WRuIrRh (Pmmm)

WRuIrRh was modelled from WRuIrCo (Pmmm) by replacing Co by Rh.

Structure relaxed by r2SCAN in our DFT code. Relaxed separately: the hybrid HSE06 (our DFT code).

Computing times, on virtual CPUs of a shared AMD EPYC server
Method | k-points | One run
r2SCAN (our DFT code) | 11×11×10 | 69 s on 1 CPU
mBEEF (VASP) | 11×11×10 | not given
r2SCAN+rVV10 (our DFT code) | 11×11×10 | 37 s on 1 CPU
HSE06 (our DFT code) | 9×9×8 | 55 s on 4 CPUs
RPA@r2SCAN (VASP) | n/a | not given
PBEsol+DMFT (w2dynamics) | 12×12×12 | not given
One run is the wall time to compute the 4-atom cell from scratch, at fixed geometry with those k-points, plus any analysis of its bands, orbitals and charges, which differs between methods. The RPA's time for a cell covers about twenty starts of its program, on the primitive cell and several k-meshes, which count as one run. DMFT's k-points and times are for primitive cells, which can have fewer atoms, and one run covers its bands and all the iterations of its loop.

The plasma energy is the unscreened one, from the bands' slopes on the Fermi surface, which was sampled on a fine grid of its own, and not on the k-mesh. It is not the plasmon's energy, which is shifted by transitions between bands. Among metals that have been measured, Drude fits to optical data mostly come within 10% of such values for simple and noble metals. They are up to about 40% lower for transition metals and their compounds, and lower still for strongly correlated ones. The mean over directions is a root mean square. Spin-orbit coupling can matter with Ir and W: in tests on metals with 5d elements, it lowered the plasma energy by 5% typically and 17% at most. The resistivity is only the part that phonons cause in a perfect, ordered crystal, by the Boltzmann equation with harmonic phonons and no thermal expansion. In tests, half of 74 compounds measured 1.1 to 2 times r2SCAN's value, or 1.2 to 2.1 times PBEsol's, in part from their defects. A quarter measured more, carbides often several times as much, and a few about a third less than was computed. Spin-orbit coupling is left out, and can matter with Ir or W: in tests with Ta, W, Re, Ir and Pt, leaving it out put the resistivity 4 to 36% low. The mean over directions is the inverse of the mean conductivity, and is near a polycrystal's value. HSE06 tends to make a metal's bands too wide and its moments too large, so a GGA is often nearer to measurement.

The crystal is orthorhombic (Pmmm). Its primitive cell in POSCAR format:
WRuIrRh
1.0
3.8075 0 0
0 3.8336 0
0 0 3.8872
Rh Ru W Ir
1 1 1 1
Direct
0 0.5 0.5
0.5 0.5 0
0 0 0
0.5 0 0.5

Property | Method and value
Formation energy (eV/atom) | r2SCAN gives −0.242, HSE06 gives −0.316
Volume per atom (Å³) | r2SCAN gives 14.18, HSE06 gives 13.98
Resistivity from phonons at 300 K (mean over directions), in μΩ cm | r2SCAN gives 9.83
Drude plasma energy (mean over directions), in eV | r2SCAN gives 5.75

It has no band gap in r2SCAN. It has none in HSE06 either. Dynamical mean-field theory (PBEsol+DMFT in w2dynamics; U = 4.5 eV and J = 0.67 eV on Rh d; U = 4.7 eV and J = 0.62 eV on Ru d) describes the paramagnet at 600 K. Such results depend on U and J. The paramagnet is a Fermi liquid. It has a mass enhancement of 1.1 and no large unscreened d moment.

At 0 K, r2SCAN finds no imaginary vibration in a supercell of 256 atoms. The RPA's numerical error is about 5 meV per atom in a crystal with a clear gap and 15 in one without, or at times three times that, so it doesn't resolve smaller differences. In RPA@r2SCAN (VASP), at the r2SCAN geometry, this crystal's formation energy from the elements is −0.225 eV/atom.